Relaxed structures: In2GaAlO6

One point defect at a time was put into In2GaAlO6: O vacancy (next to 1 Al); Al interstitial. The perfect cell has 30 atoms. Its lattice was held, and the atoms relaxed.

A neutral O vacancy (next to 1 Al) in In2GaAlO6 (P-6m2), 30-atom cell, relaxed in PBE (VASP):
{"group": "P31m", "cell": {"a": 5.766, "c": 12.123}, "sites": [["Al", "1a", 0, 0, 0.5159], ["Al", "2b", "1/3", "2/3", 0.4973], ["Ga", "3c", 0, 0.6634, 0.0018], ["In", "3c", 0, 0.3165, 0.2567], ["In", "3c", 0, 0.336, 0.7491], ["O", "1a", 0, 0, 0.6639], ["O", "2b", "1/3", "2/3", 0.3457], ["O", "2b", "1/3", "2/3", 0.6514], ["O", "3c", 0, 0.3163, 0.4956], ["O", "3c", 0, 0.3287, 0.9953], ["O", "3c", 0, 0.6503, 0.1635], ["O", "3c", 0, 0.6642, 0.8338]]}

A neutral Al interstitial in In2GaAlO6 (P-6m2), 30-atom cell, relaxed in PBE (VASP):
31
Lattice="4.9934 -2.8829 0 -4.9934 -2.8829 0 0 0 -12.1229" pbc="T T T"
Ga -3.078 -3.456 -11.95
O 0.221 -2.564 -12.008
O -2.666 -1.581 -12.026
Ga -0.735 -4.18 -11.653
Al -0.97 -1.319 -11.667
O -3.229 -3.827 -9.986
O 0.022 -4.058 -9.883
O -1.33 -1.087 -9.932
In 1.804 -2.983 -9.211
In -1.523 -2.993 -8.749
In 0.168 -0.105 -8.697
O 0.272 -2.111 -7.892
O 3.327 -2.086 -7.894
O -3.141 -1.875 -7.908
O -4.839 -2.966 -6.241
O -1.498 -2.968 -6.2
Al -1.478 -4.869 -6.084
Al -3.163 -2.053 -6.085
Al 0.13 -1.996 -6.081
O 1.826 -2.99 -5.911
O -1.365 -4.784 -4.261
O -3.183 -2.215 -4.272
O 0.054 -1.893 -4.258
In 1.843 -2.982 -3.711
In -1.504 -2.943 -3.05
In -4.835 -2.962 -2.965
O 0.363 -3.809 -2.226
O 3.285 -3.778 -2.208
O 1.833 -1.17 -1.958
Ga 1.701 -3.071 -1.019
O -4.942 -2.889 -0.101
